Relaxed structures from a DFT study of InGaZnO4 (R3m) with Sb on 11.1% of the Zn sites (1.4×10²¹ cm⁻³); crystal with Ga and Zn in separate layers, periodic array of neutral dopants, at the undoped r2SCAN lattice

They can include metastable forms, forms that only their symmetry keeps from distorting, and reference structures, such as a clean host or a free molecule. Many lattices were held, and may come from another functional.

A doped cell (9 Ga, 9 In, 36 O, 1 Sb and 8 Zn atoms), relaxed in r2SCAN on the undoped crystal's lattice:
63
Lattice="-4.966 8.6013 0 9.932 0 0 4.966 -0.9557 -8.5883" pbc="T T T"
Zn 9.935 1.896 -8.569
O 6.453 3.919 -8.121
O 4.968 0.937 -8.041
O 8.237 1.004 -8.041
O 11.586 0.953 -8.007
O 9.873 3.828 -8.045
O 1.695 6.671 -8.033
O 8.298 6.7 -8.029
O 3.121 3.612 -7.947
O 5.061 6.957 -7.94
O 4.876 4.833 -6.233
Ga 4.976 0.951 -6.066
Ga 8.259 0.99 -6.062
O 9.935 1.9 -6.107
O 6.603 1.973 -6.145
Ga 9.893 3.81 -6.081
O 8.21 4.762 -6.132
Ga 1.675 6.688 -6.064
Ga 8.29 6.689 -6.063
O 0.019 7.639 -6.072
O 3.307 7.682 -6.072
Ga 11.593 0.949 -6.035
O 3.32 1.862 -5.998
Ga 3.242 3.76 -5.999
Ga 6.551 3.857 -6.034
O 1.624 4.77 -6.049
Ga 4.979 6.783 -5.978
O 6.665 7.656 -5.98
O 1.652 0.961 -4.076
O 5.002 0.965 -4.116
O 8.265 0.975 -4.116
O -0.023 3.796 -4.146
O 3.371 3.812 -4.099
O 6.552 3.847 -4.12
O -1.629 6.665 -4.113
O 1.701 6.69 -4.128
O 4.976 6.66 -4.075
In 1.696 4.748 -3.134
In 8.264 4.755 -3.114
In 0.032 7.653 -3.123
In 3.328 1.891 -3.019
In 6.622 1.914 -3.03
In 9.936 1.904 -3.033
In 6.646 7.642 -3.028
In 3.323 7.651 -3.032
In 4.97 4.779 -2.934
O 0.082 5.683 -2.109
O 3.358 -0.031 -1.978
O 6.627 -0.015 -1.993
O 9.943 -0.01 -1.972
O 1.664 2.882 -1.995
O 8.278 2.881 -1.999
O 3.291 5.731 -1.972
O 6.668 5.726 -1.962
O 4.977 2.847 -1.949
Zn 6.726 0.069 -0.053
Zn 8.264 2.741 -0.052
Zn 3.3 0.074 -0.013
Zn 1.625 2.871 -0.04
Zn 6.553 5.718 -0.003
Zn 3.285 5.762 -0.021
Sb -0.249 5.885 -0.027
Zn -4.928 8.581 -0.011

A doped cell (9 Ga, 9 In, 36 O, 1 Sb and 8 Zn atoms), relaxed in r2SCAN on the undoped crystal's lattice:
63
Lattice="-4.966 8.6013 0 9.932 0 0 4.966 -0.9557 -8.5883" pbc="T T T"
Zn 4.964 -0.91 -8.586
Zn 9.93 1.909 -8.569
O 4.962 6.492 -8.131
O 8.304 0.901 -8.035
O 11.564 0.909 -8.038
O 4.967 1.003 -8.043
O 3.059 3.788 -7.959
O 9.941 3.827 -8.013
O 1.636 6.7 -8.03
O 8.291 6.696 -8.03
O 6.923 3.753 -7.93
O 4.974 4.676 -6.234
O 3.364 7.598 -6.152
O 6.564 7.604 -6.16
Ga 8.301 0.92 -6.055
Ga 11.562 0.927 -6.056
Ga 4.965 0.977 -6.062
O 3.285 1.883 -6.089
O 6.646 1.869 -6.071
O 9.93 1.912 -6.104
Ga 9.935 3.823 -6.055
Ga 1.658 6.708 -6.068
Ga 8.271 6.711 -6.069
O -0.001 7.673 -6.078
Ga 3.24 3.779 -6.001
Ga 6.708 3.77 -5.998
O 1.633 4.805 -5.969
Ga 4.966 6.613 -6.017
O 8.311 4.81 -5.95
O 1.644 0.95 -4.108
O 8.289 0.946 -4.104
O 4.961 1.025 -4.111
O 0.004 3.791 -4.098
O 3.35 3.821 -4.099
O 6.58 3.816 -4.1
O 4.964 6.633 -4.105
O -1.693 6.761 -4.135
O 1.683 6.753 -4.133
In 8.26 4.8 -3.158
In 1.667 4.799 -3.146
In -0.004 7.724 -3.129
In 3.3 1.92 -3.002
In 6.629 1.917 -3.003
In 9.931 1.918 -3.006
In 4.965 4.772 -2.964
In 3.314 7.658 -3.023
In 6.613 7.66 -3.023
O -0.015 5.834 -2.136
O 3.315 0.007 -1.974
O 6.61 0.005 -1.974
O 9.93 0 -1.963
O 1.657 2.916 -1.978
O 8.273 2.918 -1.981
O 3.279 5.743 -1.992
O 6.649 5.743 -1.996
O 4.965 2.871 -1.944
Zn 3.42 5.787 -0.052
Zn 6.52 5.793 -0.056
Zn 1.717 2.813 -0.015
Zn 8.221 2.817 -0.019
Sb 0.013 5.451 -0.044
Zn -1.665 8.575 -0.021
Zn 1.662 8.579 -0.019
